Relaxed structures: Cu2GaAlSe4

Biaxial strain was applied to Cu2GaAlSe4 in the (001) plane. Positive strain is tensile. Indices refer to the conventional cell of the ordered crystal (Aem2). On the tetragonal axes of the simpler crystal in which Cu and Ga aren't told apart, (001) is of the type {001}. The atoms and the rest of the lattice relaxed, so that the only stress is the imposed one.

Cu2GaAlSe4 (Aem2), relaxed in SG4 (VASP):
{"group": "Aem2", "cell": {"a": 7.862, "b": 7.886, "c": 11.068}, "sites": [["Al", "4c", 0.2633, 0.25, 0.2505], ["Cu", "4b", 0.5, 0, 0.4912], ["Cu", "4c", 0.251, 0.25, 0.749], ["Ga", "4a", 0, 0, 0.0109], ["Se", "4c", 0.0004, 0.25, 0.3733], ["Se", "4c", 0.4952, 0.25, 0.8739], ["Se", "8d", 0.259, 0.0019, 0.6256]]}

Cu2GaAlSe4 (Aem2), +1.2% biaxial strain in the (001) plane, relaxed in r2SCAN (VASP):
{"group": "Aem2", "cell": {"a": 8.014, "b": 8.03, "c": 10.956}, "sites": [["Al", "4c", 0.2618, 0.25, 0.2501], ["Cu", "4b", 0.5, 0, 0.4911], ["Cu", "4c", 0.2548, 0.25, 0.7495], ["Ga", "4a", 0, 0, 0.0109], ["Se", "4c", 0.0017, 0.25, 0.3737], ["Se", "4c", 0.4997, 0.25, 0.373], ["Se", "8d", 0.2553, 0.0007, 0.1259]]}

Cu2GaAlSe4 (Aem2), +1.2% biaxial strain in the (001) plane, relaxed in PBEsol (GPAW):
{"group": "Aem2", "cell": {"a": 7.984, "b": 8.007, "c": 10.942}, "sites": [["Al", "4c", 0.2637, 0.25, 0.2505], ["Cu", "4b", 0.5, 0, 0.4913], ["Cu", "4c", 0.2528, 0.25, 0.7491], ["Ga", "4a", 0, 0, 0.0106], ["Se", "4c", 0.0004, 0.25, 0.3721], ["Se", "4c", 0.4959, 0.25, 0.8746], ["Se", "8d", 0.2588, 0.0016, 0.626]]}

Cu2GaAlSe4 (Aem2), +1.2% biaxial strain in the (001) plane, relaxed in SG4 (VASP):
{"group": "Aem2", "cell": {"a": 7.956, "b": 7.98, "c": 10.898}, "sites": [["Al", "4c", 0.2634, 0.25, 0.2506], ["Cu", "4b", 0.5, 0, 0.491], ["Cu", "4c", 0.252, 0.25, 0.7489], ["Ga", "4a", 0, 0, 0.011], ["Se", "4c", 0.0006, 0.25, 0.3728], ["Se", "4c", 0.4957, 0.25, 0.8743], ["Se", "8d", 0.2584, 0.0015, 0.6257]]}

Cu2GaAlSe4 (Aem2), +2.4% biaxial strain in the (001) plane, relaxed in r2SCAN (VASP):
{"group": "Aem2", "cell": {"a": 8.109, "b": 8.125, "c": 10.792}, "sites": [["Al", "4c", 0.2619, 0.25, 0.2504], ["Cu", "4b", 0.5, 0, 0.4905], ["Cu", "4c", 0.2552, 0.25, 0.7492], ["Ga", "4a", 0, 0, 0.0113], ["Se", "4c", 0.0024, 0.25, 0.3735], ["Se", "4c", 0.4995, 0.25, 0.3732], ["Se", "8d", 0.2547, 0.0012, 0.126]]}

Cu2GaAlSe4 (Aem2), +2.4% biaxial strain in the (001) plane, relaxed in PBEsol (GPAW):
{"group": "Aem2", "cell": {"a": 8.079, "b": 8.102, "c": 10.771}, "sites": [["Al", "4c", 0.2638, 0.25, 0.2505], ["Cu", "4b", 0.5, 0, 0.4909], ["Cu", "4c", 0.2534, 0.25, 0.749], ["Ga", "4a", 0, 0, 0.0107], ["Se", "4c", 0.0009, 0.25, 0.3717], ["Se", "4c", 0.4963, 0.25, 0.8749], ["Se", "8d", 0.2582, 0.0013, 0.6261]]}

Cu2GaAlSe4 (Aem2), +2.4% biaxial strain in the (001) plane, relaxed in SG4 (VASP):
{"group": "Aem2", "cell": {"a": 8.051, "b": 8.075, "c": 10.723}, "sites": [["Al", "4c", 0.2635, 0.25, 0.2506], ["Cu", "4b", 0.5, 0, 0.4905], ["Cu", "4c", 0.2525, 0.25, 0.7489], ["Ga", "4a", 0, 0, 0.0113], ["Se", "4c", 0.0011, 0.25, 0.3724], ["Se", "4c", 0.496, 0.25, 0.8746], ["Se", "8d", 0.2578, 0.0012, 0.6258]]}

Cu2GaAlSe4 (Aem2), +3.6% biaxial strain in the (001) plane, relaxed in r2SCAN (VASP):
{"group": "Aem2", "cell": {"a": 8.204, "b": 8.22, "c": 10.626}, "sites": [["Al", "4c", 0.2613, 0.25, 0.2506], ["Cu", "4b", 0.5, 0, 0.4899], ["Cu", "4c", 0.2575, 0.25, 0.7489], ["Ga", "4a", 0, 0, 0.0114], ["Se", "4c", 0.0024, 0.25, 0.3732], ["Se", "4c", 0.4985, 0.25, 0.3737], ["Se", "8d", 0.2539, 0.0018, 0.1262]]}

Cu2GaAlSe4 (Aem2), +3.6% biaxial strain in the (001) plane, relaxed in PBEsol (GPAW):
{"group": "Aem2", "cell": {"a": 8.173, "b": 8.197, "c": 10.596}, "sites": [["Al", "4c", 0.2638, 0.25, 0.2506], ["Cu", "4b", 0.5, 0, 0.4905], ["Cu", "4c", 0.2542, 0.25, 0.749], ["Ga", "4a", 0, 0, 0.0109], ["Se", "4c", 0.0012, 0.25, 0.3713], ["Se", "4c", 0.4967, 0.25, 0.8753], ["Se", "8d", 0.2575, 0.001, 0.6262]]}

Cu2GaAlSe4 (Aem2), +3.6% biaxial strain in the (001) plane, relaxed in SG4 (VASP):
{"group": "Aem2", "cell": {"a": 8.145, "b": 8.169, "c": 10.543}, "sites": [["Al", "4c", 0.2637, 0.25, 0.2507], ["Cu", "4b", 0.5, 0, 0.49], ["Cu", "4c", 0.2528, 0.25, 0.749], ["Ga", "4a", 0, 0, 0.0115], ["Se", "4c", 0.0017, 0.25, 0.372], ["Se", "4c", 0.4962, 0.25, 0.8749], ["Se", "8d", 0.2572, 0.0009, 0.626]]}

Cu2GaAlSe4 (Aem2), +3.6% biaxial strain in the (001) plane, other dimensions held, relaxed in r2SCAN (VASP):
{"group": "Aem2", "cell": {"a": 8.204, "b": 8.22, "c": 11.117}, "sites": [["Al", "4c", 0.2593, 0.25, 0.251], ["Cu", "4b", 0.5, 0, 0.489], ["Cu", "4c", 0.2612, 0.25, 0.7481], ["Ga", "4a", 0, 0, 0.0118], ["Se", "4c", 0.0013, 0.25, 0.3749], ["Se", "4c", 0.4964, 0.25, 0.3724], ["Se", "8d", 0.2538, 0.0025, 0.1264]]}

Cu2GaAlSe4 (Aem2), +3.6% biaxial strain in the (001) plane, other dimensions held, relaxed in PBEsol (GPAW):
{"group": "Aem2", "cell": {"a": 8.173, "b": 8.197, "c": 11.112}, "sites": [["Al", "4c", 0.2624, 0.25, 0.2507], ["Cu", "4b", 0.5, 0, 0.4903], ["Cu", "4c", 0.2566, 0.25, 0.7488], ["Ga", "4a", 0, 0, 0.011], ["Se", "4c", 0.0001, 0.25, 0.8727], ["Se", "4c", 0.4987, 0.25, 0.8741], ["Se", "8d", 0.2575, 0.0006, 0.6262]]}

Cu2GaAlSe4 (Aem2), +3.6% biaxial strain in the (001) plane, other dimensions held, relaxed in SG4 (VASP):
{"group": "Aem2", "cell": {"a": 8.145, "b": 8.169, "c": 11.069}, "sites": [["Al", "4c", 0.2619, 0.25, 0.2508], ["Cu", "4b", 0.5, 0, 0.49], ["Cu", "4c", 0.2561, 0.25, 0.7487], ["Ga", "4a", 0, 0, 0.0116], ["Se", "4c", 0.0001, 0.25, 0.8732], ["Se", "4c", 0.4987, 0.25, 0.8738], ["Se", "8d", 0.2572, 0.0005, 0.626]]}
